Computed properties of In5AlP3Sb3 (P3m1)

This crystal was modelled from In5GaP3Sb3 (P3m1; itself made from InP by substitution) by replacing Ga by Al.

r2SCAN: meta-GGA DFT (VASP), gave the structure
PBEsol: plane-wave DFT (VASP), relaxed for itself
SevenNet-0: machine-learned potential, relaxed for itself

Computing times, on virtual CPUs of a shared Intel Xeon server
Method | k-points | One run
r2SCAN (VASP) | 7×7×1 | not given
PBEsol (VASP) | 7×7×1 | not given
SCAN (GPAW) | 7×7×1 | 4 min on 4 CPUs
HSEsol (VASP) | 4×4×1 | not given
SevenNet-0 | n/a | under 1 s on 1 CPU
One run is the wall time to compute the 12-atom cell from scratch, at fixed geometry with those k-points, plus any analysis of its bands, orbitals and charges, which differs between methods.

The formation energy's elemental references include orthorhombic P. The hardness isn't simulated, but is estimated as 0.151 times the shear modulus, by Teter's empirical rule. In tests on known covalent crystals, that was typically within 20% of the measured hardness, and at times 50% off. It leaves out the hardening of real samples by alloying, dopants and other defects.

data_In5AlP3Sb3
_symmetry_space_group_name_H-M 'P3m1'
_symmetry_Int_Tables_number 156
_cell_length_a 4.359
_cell_length_b 4.359
_cell_length_c 21.404
_cell_angle_alpha 90
_cell_angle_beta 90
_cell_angle_gamma 120
loop_
_atom_site_label
_atom_site_fract_x
_atom_site_fract_y
_atom_site_fract_z
P1 0 0 0.1238
P2 0.6667 0.3333 0.4634
P3 0.3333 0.6667 0.7843
Al1 0.3333 0.6667 0.6739
In1 0 0 0.0046
In2 0.3333 0.6667 0.1597
In3 0.6667 0.3333 0.3443
In4 0 0 0.4995
In5 0.6667 0.3333 0.8203
Sb1 0.3333 0.6667 0.2918
Sb2 0 0 0.6321
Sb3 0.6667 0.3333 0.9524

Method | Formation energy (eV/atom) | Volume per atom (Å³) | Bulk modulus (GPa) | Vickers hardness estimate (GPa)
r2SCAN | −0.273 | 29.35 | 55 | 4.2
PBEsol | −0.112 | 28.94 | 54 | 3.7
SevenNet-0 | −0.157 | 30.34 | 42 | 2.1

It has no band gap in r2SCAN. The hybrid HSE06 in the program VASP has no result, as it failed a test of convergence.

At 0 K, PBEsol finds no imaginary vibration at the zone centre.